Relaxed structures: NbVSb4

In NbVSb4, one Nb atom in 6 was replaced by Hf or Ta. All runs used one cell of 36 atoms, in which the atoms and the lattice relaxed.

NbVSb4 (Cm), relaxed in PBEsol:
{"group": "Cm", "cell": {"a": 10.106, "b": 3.586, "c": 8.151, "beta": 120.4}, "sites": [["Nb", "2a", 0.4999, 0.5, 0.9999], ["Sb", "2a", 0.007, 0, 0.3596], ["Sb", "2a", 0.2045, 0.5, 0.2808], ["Sb", "2a", 0.2515, 0, 0.9175], ["Sb", "2a", 0.4409, 0, 0.6929], ["V", "2a", 0.1995, 0.5, 0.6223]]}

NbVSb4 (Cm), relaxed in HSE06:
{"group": "Cm", "cell": {"a": 10.09, "b": 3.61, "c": 8.165, "beta": 120.52}, "sites": [["Nb", "2a", 0.0005, 0, 0.0006], ["Sb", "2a", 0.0075, 0, 0.3607], ["Sb", "2a", 0.2046, 0.5, 0.2807], ["Sb", "2a", 0.2512, 0, 0.9152], ["Sb", "2a", 0.4408, 0, 0.6945], ["V", "2a", 0.1987, 0.5, 0.6213]]}

Hf substituting for Nb in NbVSb4 (Cm), 1 in 6, relaxed in r2SCAN:
36
Lattice="0.914 5.477 7.1264 0.914 -5.477 7.1264 10.1761 0 -0.022" pbc="T T T"
Hf 10.171 0 -0.021
Sb 7.242 0 0.61
Sb 4.407 0 2.149
V 6.558 -1.829 2.688
V 1.476 0 2.689
V 6.558 1.829 2.688
Sb 7.417 0 4.545
Sb 2.331 -1.825 4.557
Sb 2.331 1.825 4.557
Sb 10.181 -3.644 5.071
Sb 5.093 -1.828 5.122
Sb 10.18 0 5.096
Sb 5.093 1.828 5.122
Sb 10.181 3.644 5.071
Nb 6.003 -3.646 7.118
Nb 0.915 -1.816 7.117
Nb 6.003 0 7.114
Nb 0.915 1.816 7.117
Nb 6.003 3.646 7.118
Sb 8.178 -1.826 7.727
Sb 3.094 0 7.736
Sb 8.178 1.826 7.727
Sb 3.112 -3.62 7.757
Sb 3.112 3.62 7.757
Sb 10.42 -3.615 9.29
Sb 5.333 -1.821 9.278
Sb 10.423 0 9.269
Sb 5.333 1.821 9.278
Sb 10.42 3.615 9.29
V 2.401 -1.819 9.816
V 7.498 0 9.809
V 2.401 1.819 9.816
Sb 8.338 -1.83 11.675
Sb 3.272 0 11.66
Sb 8.338 1.83 11.675
Sb 6.023 0 12.242

Hf substituting for Nb in NbVSb4 (Cm), 1 in 6, relaxed in PBEsol:
36
Lattice="0.9258 5.3825 7.0592 0.9258 -5.3825 7.0592 10.1272 0 0.0014" pbc="T T T"
Hf 10.124 0 0.011
Sb 7.217 0 0.592
Sb 4.383 0 2.164
V 6.533 -1.798 2.669
V 1.475 0 2.658
V 6.533 1.798 2.669
Sb 2.337 -1.793 4.518
Sb 7.397 0 4.518
Sb 2.337 1.793 4.518
Sb 10.139 -3.581 5.045
Sb 10.139 3.581 5.045
Sb 5.075 -1.796 5.082
Sb 10.138 0 5.068
Sb 5.075 1.796 5.082
Nb 5.989 -3.582 7.068
Nb 0.927 -1.784 7.055
Nb 5.99 0 7.064
Nb 0.927 1.784 7.055
Nb 5.989 3.582 7.068
Sb 8.166 -1.795 7.644
Sb 3.107 0 7.642
Sb 8.166 1.795 7.644
Sb 3.125 -3.558 7.661
Sb 3.125 3.558 7.661
Sb 5.32 -1.789 9.229
Sb 10.385 0 9.23
Sb 5.32 1.789 9.229
Sb 10.381 -3.553 9.251
Sb 10.381 3.553 9.251
V 2.412 -1.788 9.72
V 7.484 0 9.723
V 2.412 1.788 9.72
Sb 8.329 -1.798 11.584
Sb 3.286 0 11.557
Sb 8.329 1.798 11.584
Sb 6.014 0 12.138

Hf substituting for Nb in NbVSb4 (Cm), 1 in 6, relaxed in HSE06:
36
Lattice="0.9015 5.4274 7.0544 0.9015 -5.4274 7.0544 10.1143 0 -0.0316" pbc="T T T"
Hf 10.11 0 -0.032
Sb 7.2 0 0.588
Sb 4.377 0 2.142
V 6.516 -1.813 2.651
V 1.466 0 2.655
V 6.516 1.813 2.651
Sb 2.316 -1.809 4.505
Sb 7.37 0 4.487
Sb 2.316 1.809 4.505
Sb 10.105 -3.608 5.003
Sb 10.107 0 5.032
Sb 10.105 3.608 5.003
Sb 5.05 -1.811 5.066
Sb 5.05 1.811 5.066
Nb 5.958 -3.613 7.046
Nb 0.901 -1.8 7.049
Nb 5.958 0 7.041
Nb 0.901 1.8 7.049
Nb 5.958 3.613 7.046
Sb 8.126 -1.809 7.631
Sb 3.073 0 7.645
Sb 8.126 1.809 7.631
Sb 3.094 -3.584 7.67
Sb 3.094 3.584 7.67
Sb 10.346 -3.582 9.207
Sb 5.29 -1.803 9.198
Sb 10.351 0 9.184
Sb 5.29 1.803 9.198
Sb 10.346 3.582 9.207
V 2.379 -1.803 9.71
V 7.445 0 9.7
V 2.379 1.803 9.71
Sb 8.277 -1.814 11.545
Sb 3.247 0 11.532
Sb 8.277 1.814 11.545
Sb 5.968 0 12.114

Ta substituting for Nb in NbVSb4 (Cm), 1 in 6, relaxed in r2SCAN:
36
Lattice="0.9146 5.4686 7.0941 0.9146 -5.4686 7.0941 10.1616 0 -0.0193" pbc="T T T"
Ta 0.001 0 0
Sb 7.256 0 0.598
Sb 4.41 0 2.142
V 6.563 -1.822 2.676
V 1.476 0 2.677
V 6.563 1.822 2.676
Sb 2.336 -1.822 4.538
Sb 7.418 0 4.529
Sb 2.336 1.822 4.538
Sb 10.172 -3.649 5.087
Sb 5.091 -1.822 5.093
Sb 10.173 0 5.081
Sb 5.091 1.822 5.093
Sb 10.172 3.649 5.087
Nb 5.996 -3.645 7.079
Nb 0.915 -1.821 7.088
Nb 5.995 0 7.079
Nb 0.915 1.821 7.088
Nb 5.996 3.645 7.079
Sb 3.085 -3.642 7.698
Sb 8.167 -1.822 7.691
Sb 3.086 0 7.703
Sb 8.167 1.822 7.691
Sb 3.085 3.642 7.698
Sb 10.406 -3.642 9.227
Sb 5.327 -1.822 9.239
Sb 10.406 0 9.229
Sb 5.327 1.822 9.239
Sb 10.406 3.642 9.227
V 2.395 -1.823 9.782
V 7.478 0 9.771
V 2.395 1.823 9.782
Sb 8.333 -1.824 11.624
Sb 3.256 0 11.639
Sb 8.333 1.824 11.624
Sb 6.009 0 12.187

Ta substituting for Nb in NbVSb4 (Cm), 1 in 6, relaxed in PBEsol:
36
Lattice="0.9236 5.3805 7.0271 0.9236 -5.3805 7.0271 10.108 0 0.0007" pbc="T T T"
Ta 0.002 0 0.008
Sb 7.228 0 0.582
Sb 4.382 0 2.157
V 1.473 0 2.645
V 6.532 -1.793 2.653
V 6.532 1.793 2.653
Sb 2.337 -1.792 4.5
Sb 7.392 0 4.501
Sb 2.337 1.792 4.5
Sb 10.123 -3.589 5.055
Sb 5.069 -1.793 5.053
Sb 10.124 0 5.051
Sb 5.069 1.793 5.053
Sb 10.123 3.589 5.055
Nb 5.979 -3.586 7.029
Nb 0.924 -1.792 7.027
Nb 5.978 0 7.029
Nb 0.924 1.792 7.027
Nb 5.979 3.586 7.029
Sb 3.095 -3.581 7.606
Sb 8.149 -1.792 7.606
Sb 3.095 0 7.609
Sb 8.149 1.792 7.606
Sb 3.095 3.581 7.606
Sb 10.36 -3.581 9.187
Sb 5.308 -1.793 9.187
Sb 10.36 0 9.186
Sb 5.308 1.793 9.187
Sb 10.36 3.581 9.187
V 2.4 -1.793 9.683
V 7.457 0 9.681
V 2.4 1.793 9.683
Sb 8.316 -1.794 11.529
Sb 3.266 0 11.532
Sb 8.316 1.794 11.529
Sb 5.996 0 12.08

Ta substituting for Nb in NbVSb4 (Cm), 1 in 6, relaxed in HSE06:
36
Lattice="0.9102 5.4181 7.0292 0.9102 -5.4181 7.0292 10.0917 0 -0.0164" pbc="T T T"
Ta 10.091 0 -0.017
Sb 7.207 0 0.586
Sb 4.379 0 2.14
V 6.521 -1.806 2.653
V 1.47 0 2.653
V 6.521 1.806 2.653
Sb 2.325 -1.805 4.491
Sb 7.371 0 4.483
Sb 2.325 1.805 4.491
Sb 10.096 -3.613 5.039
Sb 5.051 -1.805 5.049
Sb 10.097 0 5.037
Sb 5.051 1.805 5.049
Sb 10.096 3.613 5.039
Nb 5.954 -3.611 7.017
Nb 10.999 -1.805 7.007
Nb 5.953 0 7.017
Nb 10.999 1.805 7.007
Nb 5.954 3.611 7.017
Sb 3.072 -3.606 7.621
Sb 8.116 -1.805 7.612
Sb 3.07 0 7.622
Sb 8.116 1.805 7.612
Sb 3.072 3.606 7.621
Sb 10.336 -3.606 9.164
Sb 5.292 -1.805 9.172
Sb 10.336 0 9.162
Sb 5.292 1.805 9.172
Sb 10.336 3.606 9.164
V 2.384 -1.807 9.691
V 7.432 0 9.682
V 2.384 1.807 9.691
Sb 8.281 -1.807 11.513
Sb 3.241 0 11.523
Sb 8.281 1.807 11.513
Sb 5.964 0 12.078
